Relaxed structures: CaPd3Au

One point defect at a time was put into CaPd3Au: Pd vacancy (next to 2 Au, 1 Ca and 6 Pd); Au interstitial. The perfect cell has 30 atoms. Its lattice was held, and the atoms relaxed.

CaPd3Au (Imma), relaxed in r2SCAN:
{"group": "Imma", "cell": {"a": 5.287, "b": 7.447, "c": 9.49}, "sites": [["Au", "4a", 0, 0, 0], ["Ca", "4e", 0, 0.25, 0.4992], ["Pd", "4e", 0, 0.25, 0.205], ["Pd", "8g", 0.25, 0.066, 0.75]]}

CaPd3Au (Imma), relaxed in PBEsol:
{"group": "Imma", "cell": {"a": 5.252, "b": 7.344, "c": 9.442}, "sites": [["Au", "4a", 0, 0, 0], ["Ca", "4e", 0, 0.25, 0.5011], ["Pd", "4e", 0, 0.25, 0.7943], ["Pd", "8g", 0.25, 0.0662, 0.25]]}

A neutral Pd vacancy (next to 2 Au, 1 Ca and 6 Pd) in CaPd3Au (Imma), 30-atom cell, relaxed in r2SCAN:
{"group": "Imm2", "cell": {"a": 7.447, "b": 15.86, "c": 9.49}, "sites": [["Au", "4c", 0.2222, 0.5, 0.7579], ["Au", "8e", 0.2468, 0.3351, 0.2505], ["Ca", "2a", 0, 0, 0.7594], ["Ca", "2b", 0, 0.5, 0.2067], ["Ca", "4d", 0, 0.1639, 0.2499], ["Ca", "4d", 0, 0.3304, 0.7506], ["Pd", "2a", 0, 0, 0.0615], ["Pd", "4d", 0, 0.1654, 0.9544], ["Pd", "4d", 0, 0.3329, 0.0435], ["Pd", "8e", 0.1832, 0.4174, 0.5011], ["Pd", "8e", 0.1846, 0.2499, 0.4997], ["Pd", "8e", 0.1887, 0.0828, 0.4998]]}

A neutral Pd vacancy (next to 2 Au, 1 Ca and 6 Pd) in CaPd3Au (Imma), 30-atom cell, relaxed in PBEsol:
{"group": "Imm2", "cell": {"a": 7.344, "b": 15.756, "c": 9.442}, "sites": [["Au", "4c", 0.2138, 0, 0.2412], ["Au", "8e", 0.2461, 0.1647, 0.7499], ["Ca", "2a", 0, 0, 0.7929], ["Ca", "2b", 0, 0.5, 0.2382], ["Ca", "4d", 0, 0.1713, 0.2498], ["Ca", "4d", 0, 0.3364, 0.7505], ["Pd", "2b", 0, 0.5, 0.9342], ["Pd", "4d", 0, 0.1671, 0.9578], ["Pd", "4d", 0, 0.3348, 0.0453], ["Pd", "8e", 0.1833, 0.0825, 0.499], ["Pd", "8e", 0.1845, 0.2501, 0.5008], ["Pd", "8e", 0.1878, 0.4173, 0.5006]]}

A neutral Au interstitial in CaPd3Au (Imma), 30-atom cell, relaxed in r2SCAN:
31
Lattice="0 -7.4472 0 0 0 9.4899 -7.9298 3.7236 4.745" pbc="T T T"
Pd -4.088 -3.676 2.728
Pd -1.077 -3.729 2.727
Pd -1.14 0.328 2.722
Pd -4.067 0.269 2.769
Pd -2.531 -1.739 3.875
Au -2.597 -5.42 4.254
Ca -5.817 -1.686 4.385
Ca -5.688 2.025 4.495
Pd -1.247 -3.511 5.597
Pd -3.934 -3.357 5.598
Au -3.681 -0.07 5.632
Pd -7.613 2.037 6.539
Pd -6.357 -3.099 6.904
Pd -6.314 -0.269 6.863
Pd -4.875 2.023 7.331
Pd -0.31 -5.437 7.381
Pd -1.175 -1.606 7.547
Pd -4.168 -1.666 7.793
Au -2.608 -3.963 7.947
Pd -2.586 0.641 8.008
Ca -7.402 -1.683 9.197
Ca -7.553 2.159 9.28
Au -0.273 -7.221 9.486
Au -4.968 -3.761 9.539
Au -0.268 -3.59 9.478
Au -4.961 0.413 9.55
Ca -2.603 -1.682 10.328
Ca -2.57 -5.415 10.504
Pd -5.519 -1.682 11.154
Pd -6.799 -3.987 11.713
Pd -6.801 0.637 11.678

A neutral Au interstitial in CaPd3Au (Imma), 30-atom cell, relaxed in PBEsol:
31
Lattice="0 -7.3442 0 0 0 9.4421 -7.8779 3.6721 4.7211" pbc="T T T"
Pd -1.064 -3.778 2.722
Pd -4.046 -3.699 2.732
Pd -1.127 0.421 2.71
Pd -4.034 0.322 2.764
Pd -2.486 -1.721 3.759
Ca -5.809 -1.664 4.33
Au -2.593 -5.369 4.353
Ca -5.674 1.992 4.518
Pd -1.227 -3.445 5.559
Pd -3.889 -3.225 5.567
Au -3.651 -0.178 5.6
Pd -7.643 2.005 6.555
Pd -6.276 -0.259 6.811
Pd -6.317 -3.065 6.853
Pd -0.318 -5.373 7.319
Pd -4.841 2 7.253
Pd -1.169 -1.572 7.493
Pd -4.185 -1.644 7.813
Au -2.594 -3.899 7.88
Pd -2.588 0.635 7.938
Ca -7.294 -1.644 9.179
Ca -7.534 2.179 9.254
Au -0.278 -7.128 9.432
Au -0.273 -3.537 9.42
Au -4.928 -3.763 9.503
Au -4.945 0.464 9.507
Ca -2.583 -1.657 10.256
Ca -2.541 -5.343 10.401
Pd -5.403 -1.663 11.102
Pd -6.753 0.62 11.623
Pd -6.73 -3.931 11.674
